In5N2AsSb2 (R3m)

In5N2AsSb2 was modelled from In5P2AsSb2 (R3m; itself made from InP by substitution) by replacing P by N.

Structure relaxed by r2SCAN in a DFT program. Relaxed separately: the hybrid HSE06, PBEsol and the machine-learned potential PET-MAD-S 1.6.

Computing times, on virtual CPUs of a shared AMD EPYC server
Method | k-points | One run
r2SCAN | 8×8×8 | 3.4 min on 1 CPU
PBEsol | 8×8×8 | 1.7 min on 1 CPU
HSE06 | 8×8×8 | 87 s on 16 CPUs
PET-MAD-S 1.6 | n/a | under 1 s on 1 CPU
One run is the wall time to compute the 10-atom cell from scratch, at fixed geometry with those k-points, plus any analysis of its bands, orbitals and charges, which differs between methods.

HSE06 tends to make a metal's bands too wide and its moments too large, so a GGA is often nearer to measurement. The density of states is a broadened average over interpolated bands, and can be 20% or more from the value at the Fermi level itself.

data_In5N2AsSb2
_symmetry_space_group_name_H-M 'R3m'
_symmetry_Int_Tables_number 160
_cell_length_a 4.081
_cell_length_b 4.081
_cell_length_c 52.283
_cell_angle_alpha 90
_cell_angle_beta 90
_cell_angle_gamma 120
loop_
_atom_site_label
_atom_site_fract_x
_atom_site_fract_y
_atom_site_fract_z
N1 0 0 0.7423
N2 0 0 0.3578
As1 0 0 0.5505
In1 0 0 0.0158
In2 0 0 0.6004
In3 0 0 0.1972
In4 0 0 0.783
In5 0 0 0.3991
Sb1 0 0 0.9602
Sb2 0 0 0.1436

Property | Method and value
Formation energy (eV/atom) | r2SCAN gives 0.120, HSE06 gives 0.222, PBEsol gives 0.229, PET-MAD-S 1.6 gives 0.099
Volume per atom (Å³) | r2SCAN gives 25.13, HSE06 gives 25.00, PBEsol gives 24.70, PET-MAD-S 1.6 gives 24.88
Bulk modulus (GPa) | PET-MAD-S 1.6 gives 61
Density of states at E_F (states/eV per atom) | r2SCAN gives 0.17, HSE06 gives 0.16, PBEsol gives 0.19
Highest phonon at Γ (cm⁻¹) | r2SCAN gives 512, PBEsol gives 503, PET-MAD-S 1.6 gives 529

It has no band gap in r2SCAN. It has none in HSE06 either.

At 0 K, r2SCAN finds no imaginary vibration at the zone centre. In r2SCAN it is unstable against its elements.